Relaxed structures: Cu3AsSe4

Films of Cu3AsSe4 were cut with (010) or (110) faces. Each has the bulk's composition, and bare surfaces. Indices refer to the conventional cell of the ordered crystal (Pmn21). The in-plane lattice was held at the bulk's, and all atoms relaxed.

The (010) surface of Cu3AsSe4 (Pmn21), 13.4 Å film, relaxed in r2SCAN:
32
Lattice="6.4645 0 0 0 7.8113 0 0 0 24.2367" pbc="T T F"
Se 4.073 0 6.217
As 0.01 3.906 6.32
Se 4.132 3.906 6.739
Cu 6.199 0 7.066
Cu 3.269 1.775 7.495
Cu 3.269 6.036 7.495
Se 0.841 2.001 7.668
Se 0.841 5.811 7.668
Se 4.018 1.973 9.789
Se 4.018 5.839 9.789
Cu 6.409 1.943 9.879
Cu 6.409 5.868 9.879
Se 0.768 0 11.001
As 3.207 0 10.989
Se 0.793 3.906 10.968
Cu 3.199 3.906 10.978
Se 4.001 3.906 13.235
As 6.439 3.906 13.247
Se 4.025 0 13.269
Cu 6.432 0 13.259
Se 0.785 1.933 14.448
Cu 3.177 1.963 14.358
Cu 3.177 5.849 14.358
Se 0.785 5.878 14.448
Se 4.073 1.905 16.569
Se 4.073 5.906 16.569
Cu 0.037 2.13 16.741
Cu 0.037 5.681 16.741
Cu 2.967 3.906 17.171
Se 0.9 0 17.497
As 3.242 0 17.917
Se 0.841 3.906 18.02

The (010) surface of Cu3AsSe4 (Pmn21), 13.4 Å film, relaxed in PBEsol:
32
Lattice="6.4246 0 0 0 7.7668 0 0 0 24.2367" pbc="T T F"
Se 4.053 0 6.209
As 0.015 3.883 6.399
Se 4.118 3.883 6.931
Cu 6.132 0 7.147
Cu 3.249 1.721 7.53
Cu 3.249 6.046 7.53
Se 0.858 1.965 7.72
Se 0.858 5.802 7.72
Se 3.997 1.98 9.787
Se 3.997 5.787 9.787
Cu 6.365 1.914 9.902
Cu 6.365 5.853 9.902
Se 0.789 3.883 10.929
Se 0.734 0 11.039
As 3.191 0 11.011
Cu 3.167 3.883 10.961
Se 3.946 3.883 13.197
As 6.403 3.883 13.226
Se 4.002 0 13.308
Cu 6.38 0 13.276
Cu 3.153 1.969 14.334
Cu 3.153 5.798 14.334
Se 0.785 1.903 14.45
Se 0.785 5.864 14.45
Se 4.071 1.919 16.517
Se 4.071 5.848 16.517
Cu 0.037 2.162 16.707
Cu 0.037 5.605 16.707
Cu 2.92 3.883 17.09
Se 0.906 0 17.306
As 3.228 0 17.837
Se 0.84 3.883 18.028

The (110) surface of Cu3AsSe4 (Pmn21), 10.1 Å film, relaxed in r2SCAN:
32
Lattice="10.3321 0 0 0 6.4645 0 0 0 22.356" pbc="T T F"
As 3.699 3.302 6.415
Se 3.718 0.91 6.451
Se 1.473 4.017 6.928
Cu 1.953 6.229 7.441
Se 7.438 0.753 7.528
Cu 5.253 0.108 8.11
Cu 7.053 2.854 8.306
Se 5.104 4.13 8.269
Se 0.637 0.859 9.041
Cu 0.749 3.247 9.081
Cu 8.709 6.454 9.333
Se 8.805 4.057 9.394
Se 4.48 0.844 10.273
Cu 4.375 3.224 10.35
As 2.182 0.009 10.766
Se 2.178 3.994 10.832
Se 8.094 0.762 11.524
As 8.089 3.242 11.59
Cu 5.896 6.456 12.006
Se 5.791 4.076 12.083
Se 1.466 0.825 12.962
Cu 1.562 3.222 13.023
Cu 9.522 0.015 13.275
Se 9.634 4.092 13.315
Se 5.167 0.898 14.087
Cu 3.218 6.086 14.05
Cu 5.019 3.34 14.246
Se 2.833 3.985 14.828
Cu 8.318 2.997 14.915
Se 8.798 0.785 15.428
As 6.573 0.069 15.941
Se 6.553 4.142 15.905

The (110) surface of Cu3AsSe4 (Pmn21), 10.1 Å film, relaxed in PBEsol:
32
Lattice="10.26 0 0 0 6.4246 0 0 0 22.356" pbc="T T F"
Se 3.704 0.882 6.475
As 3.682 3.282 6.467
Se 1.458 4.001 6.976
Se 7.348 0.745 7.536
Cu 1.969 6.188 7.505
Cu 5.187 0.068 8.132
Se 5.091 4.097 8.32
Cu 7.034 2.826 8.37
Se 0.612 0.874 9.032
Cu 0.735 3.237 9.107
Cu 8.636 0.023 9.329
Se 8.755 4.067 9.392
Se 4.474 0.845 10.269
Cu 4.34 3.196 10.368
As 2.165 0.017 10.762
Se 2.158 3.943 10.843
Se 8.041 0.731 11.513
As 8.035 3.23 11.594
Cu 5.86 6.408 11.988
Se 5.725 4.057 12.087
Se 1.444 0.855 12.964
Cu 1.564 3.235 13.027
Cu 9.465 0.025 13.249
Se 9.588 4.086 13.324
Se 5.109 0.885 14.036
Cu 3.166 6.039 13.986
Cu 5.013 3.28 14.224
Se 2.852 3.957 14.82
Cu 8.23 2.975 14.851
Se 8.742 0.789 15.38
As 6.518 0.069 15.889
Se 6.495 4.094 15.881
